Crystal record: BaPd3Ge (I4mm)

This crystal was derived from BaAu3Ge (I4mm) by replacing Au by Pd.

r2SCAN: meta-GGA DFT (VASP), gave the structure
PBEsol: plane-wave DFT (GPAW), relaxed for itself
PET-MAD-S 1.6: machine-learned potential, relaxed for itself

Computing times, on virtual CPUs of a shared Intel Xeon server
Method | k-points | One run
r2SCAN (VASP) | 11×11×11 | not given
r2SCAN (GPAW) | 11×11×11 | 7.8 min on 8 CPUs
PBEsol (GPAW) | 11×11×11 | 3.2 min on 8 CPUs
SCAN (VASP) | 11×11×11 | not given
MS-B86bl (VASP) | 11×11×11 | not given
PET-MAD-S 1.6 | n/a | under 1 s on 1 CPU
One run is the wall time to compute the 5-atom cell from scratch, at fixed geometry with those k-points, plus any analysis of its bands, orbitals and charges, which differs between methods.

The density of states is a broadened average over interpolated bands, and can be 20% or more from the value at the Fermi level itself.

The crystal is tetragonal (I4mm). Its primitive cell in extended XYZ format, in Å:
5
Lattice="-2.1755 2.1755 5.46 2.1755 -2.1755 5.46 2.1755 2.1755 -5.46" pbc="T T T"
Ge 0 0 6.945
Ba 0 0 10.824
Pd 0 0 4.486
Pd 0 2.176 2.671
Pd 2.176 0 2.671

Property | Method and value
Formation energy (eV/atom) | r2SCAN gives −0.648, PBEsol gives −0.587, PET-MAD-S 1.6 gives −0.644
Volume per atom (Å³) | r2SCAN gives 20.67, PBEsol gives 20.07, PET-MAD-S 1.6 gives 20.62
Bulk modulus (GPa) | PET-MAD-S 1.6 gives 90
Density of states at E_F (states/eV per atom) | r2SCAN gives 0.30, PBEsol gives 0.33

It has no band gap in r2SCAN.

At 0 K, PET-MAD-S 1.6 finds no imaginary vibration in a supercell of 40 atoms.